Magnetic moments of LaNi8Zn3 (I41/amd)

The starting structure is that of NdZn11 (I41/amd), with the Zn on one of its sites replaced by Ni, and Nd replaced by La.

VASP relaxed the atoms and the lattice in PBE, with PBE PAW potentials (Ni_pv, Zn, La), a 520 eV cutoff, Gaussian smearing of 0.1 eV and 5×5×5 k-points along the computed cell's own vectors. The spins are collinear and spin–orbit coupling is left out, so no moment has an orbital part. An atom's moment is the part within a sphere round it, so the atoms' moments needn't add up to the cell's.

Computing times, on virtual CPUs of a shared server
Method | k-points | Work | Runs | Total CPU time
PBE (VASP) | 5×5×5 | 1 cell of 24 atoms, relaxed | 2 | 3.1 h
A total includes any relaxation, mostly from another method's geometry, and further runs for band edges, spin states, other properties or references, whose cells and meshes can differ.

The PBE formation energy is against the pure elements, each relaxed by the same method, and has no fitted corrections. In a test on known compounds, such values lay typically 0.05 eV per atom from measured enthalpies, and over 0.18 in one case of ten. It doesn't show whether the crystal is stable against other compounds.

Property | Method and value
Net spin moment of the 24-atom cell | PBE gives 0.02 μB
Formation energy | PBE gives −0.214 eV/atom
Volume | PBE gives 13.36 Å³ per atom

In PBE the state given has no atom with a moment of 0.1 μB or more, and no gap or one of under 0.1 eV. Its spins started with sizes of 1.5 μB on Ni. The crystal was relaxed from a start with parallel spins. No antiparallel start was tried, and one might keep its moments. The relaxation kept the symmetry of the atoms and their starting spins. Any distortions of under 0.02 Å were then averaged out.

The crystal is tetragonal, I41/amd (No. 141, origin choice 1), with a = 9.976 Å, c = 6.444 Å. These and the sites are of the conventional cell, and the computed one has 24 atoms.

Element | Site | Position | Spin moment in PBE (μB)
Ni | 32i | 0.2079, 0.1254, 0.1936 | 0.00
Zn | 4a | 0, 0, 0 | 0.00
Zn | 8c | 0, 1/4, 0.1250 | 0.00
La | 4b | 0, 0, 1/2 | 0.00